Relaxed structures: Mo3Rh

Biaxial strain was applied to Mo3Rh in the (110) plane. Positive strain is tensile. The atoms and the rest of the lattice relaxed, so that the only stress is the imposed one.

Mo3Rh (Pm-3n), relaxed in BEEF-vdW (VASP):
{"group": "Pm-3n", "cell": {"a": 4.991}, "sites": [["Mo", "6c", 0, 0.5, 0.25], ["Rh", "2a", 0, 0, 0]]}

Mo3Rh (Pm-3n), -0.75% biaxial strain in the (110) plane, relaxed in r2SCAN (VASP):
{"group": "Cccm", "cell": {"a": 6.962, "b": 7.07, "c": 4.923}, "sites": [["Mo", "4b", 0, 0.5, 0.25], ["Mo", "8l", 0.1255, 0.1242, 0.5], ["Rh", "4e", 0.25, 0.25, 0]]}

Mo3Rh (Pm-3n), -0.75% biaxial strain in the (110) plane, relaxed in PBEsol (GPAW):
{"group": "Cccm", "cell": {"a": 6.916, "b": 7.023, "c": 4.891}, "sites": [["Mo", "4b", 0, 0.5, 0.25], ["Mo", "8l", 0.1256, 0.1242, 0.5], ["Rh", "4e", 0.25, 0.25, 0]]}

Mo3Rh (Pm-3n), -0.75% biaxial strain in the (110) plane, relaxed in BEEF-vdW (VASP):
{"group": "Cccm", "cell": {"a": 7.005, "b": 7.112, "c": 4.953}, "sites": [["Mo", "4b", 0, 0.5, 0.25], ["Mo", "8l", 0.1256, 0.1242, 0.5], ["Rh", "4e", 0.25, 0.25, 0]]}

Mo3Rh (Pm-3n), +0.75% biaxial strain in the (110) plane, relaxed in r2SCAN (VASP):
{"group": "Cccm", "cell": {"a": 6.963, "b": 7.067, "c": 4.997}, "sites": [["Mo", "4b", 0, 0.5, 0.25], ["Mo", "8l", 0.1257, 0.1245, 0.5], ["Rh", "4e", 0.25, 0.25, 0]]}

Mo3Rh (Pm-3n), +0.75% biaxial strain in the (110) plane, relaxed in PBEsol (GPAW):
{"group": "Cccm", "cell": {"a": 6.917, "b": 7.021, "c": 4.964}, "sites": [["Mo", "4b", 0, 0.5, 0.25], ["Mo", "8l", 0.1258, 0.1245, 0.5], ["Rh", "4e", 0.25, 0.25, 0]]}

Mo3Rh (Pm-3n), +0.75% biaxial strain in the (110) plane, relaxed in BEEF-vdW (VASP):
{"group": "Cccm", "cell": {"a": 7.006, "b": 7.111, "c": 5.028}, "sites": [["Mo", "4b", 0, 0.5, 0.25], ["Mo", "8l", 0.1258, 0.1245, 0.5], ["Rh", "4e", 0.25, 0.25, 0]]}

Mo3Rh (Pm-3n), +1.5% biaxial strain in the (110) plane, relaxed in r2SCAN (VASP):
{"group": "Cccm", "cell": {"a": 6.913, "b": 7.12, "c": 5.035}, "sites": [["Mo", "4b", 0, 0.5, 0.25], ["Mo", "8l", 0.1264, 0.1241, 0.5], ["Rh", "4e", 0.25, 0.25, 0]]}

Mo3Rh (Pm-3n), +1.5% biaxial strain in the (110) plane, relaxed in PBEsol (GPAW):
{"group": "Cccm", "cell": {"a": 6.868, "b": 7.073, "c": 5.001}, "sites": [["Mo", "4b", 0, 0.5, 0.25], ["Mo", "8l", 0.1265, 0.1239, 0.5], ["Rh", "4e", 0.25, 0.25, 0]]}

Mo3Rh (Pm-3n), +1.5% biaxial strain in the (110) plane, relaxed in BEEF-vdW (VASP):
{"group": "Cccm", "cell": {"a": 6.956, "b": 7.164, "c": 5.065}, "sites": [["Mo", "4b", 0, 0.5, 0.25], ["Mo", "8l", 0.1266, 0.1239, 0.5], ["Rh", "4e", 0.25, 0.25, 0]]}

Mo3Rh (Pm-3n), +1.5% biaxial strain in the (110) plane, other dimensions held, relaxed in r2SCAN (VASP):
{"group": "Cccm", "cell": {"a": 7.015, "b": 7.12, "c": 5.035}, "sites": [["Mo", "4b", 0, 0.5, 0.25], ["Mo", "8l", 0.1257, 0.1245, 0.5], ["Rh", "4e", 0.25, 0.25, 0]]}

Mo3Rh (Pm-3n), +1.5% biaxial strain in the (110) plane, other dimensions held, relaxed in PBEsol (GPAW):
{"group": "Cccm", "cell": {"a": 6.969, "b": 7.073, "c": 5.001}, "sites": [["Mo", "4b", 0, 0.5, 0.25], ["Mo", "8l", 0.1258, 0.1244, 0.5], ["Rh", "4e", 0.25, 0.25, 0]]}

Mo3Rh (Pm-3n), +1.5% biaxial strain in the (110) plane, other dimensions held, relaxed in BEEF-vdW (VASP):
{"group": "Cccm", "cell": {"a": 7.058, "b": 7.164, "c": 5.065}, "sites": [["Mo", "4b", 0, 0.5, 0.25], ["Mo", "8l", 0.1259, 0.1244, 0.5], ["Rh", "4e", 0.25, 0.25, 0]]}
